Monoclinic Li4Zn2SiGeO8 from first principles

This crystal was built from Li2CdGeO4 (Pmn21) by replacing 50% of the Ge by Si in an ordered pattern, then replacing Cd by Zn.

Method
The DFT code relaxed the cell in PBEsol, with the DFT code's soft PAW datasets, plane waves to 420 eV, Gaussian smearing of 0.02 eV. That geometry also served for r2SCAN. A copy was also relaxed with the machine-learned potential MACE-MPA-0.

Computing times, on virtual CPUs of a shared Intel Xeon (Granite Rapids) server
Method | k-points | One run
PBEsol | 5×4×4 | 2 min on 1 CPU
r2SCAN | 5×4×4 | 51 s on 1 CPU
MACE-MPA-0 | n/a | under 1 s on 1 CPU
One run is the wall time to compute the 16-atom cell from scratch, at fixed geometry with those k-points, plus any analysis of its bands, orbitals and charges, which differs between methods.

Structure
The crystal is monoclinic (Pm). Its primitive cell in POSCAR format:
Li4Zn2SiGeO8
1.0
0 0.0031 4.9881
-6.1401 0 0
0 -5.4383 -0.0031
Li O Si Ge Zn
4 8 1 1 2
Direct
0.9889 0.2454 0.6682
0.4889 0.7571 0.3347
0.9889 0.7546 0.6682
0.4889 0.2429 0.3347
0.5934 0 0.1168
0.1548 0 0.8303
0.0918 0.5 0.8613
0.6274 0.5 0.1731
0.097 0.2656 0.3278
0.5934 0.2187 0.6834
0.5934 0.7813 0.6834
0.097 0.7344 0.3278
0.4845 0 0.8302
0.9819 0.5 0.1708
0.4873 0.5 0.8325
0.9865 0 0.1568

Properties
Property | PBEsol | MACE-MPA-0 | r2SCAN
Band gap (eV) | 3.46 | n/a | 4.17
Formation energy (eV/atom) | −2.128 | −2.216 | n/a
Volume per atom (Å³) | 10.41 | 11.01 | n/a
Bulk modulus (GPa) | n/a | 87 | n/a
Harmonic-mean electron mass (m_e) | 0.417 | n/a | 0.429

In PBEsol the gap is nearly direct; the valence edge is mainly O p.

Stability
At 0 K, MACE-MPA-0 finds no imaginary vibration in a supercell of 32 atoms.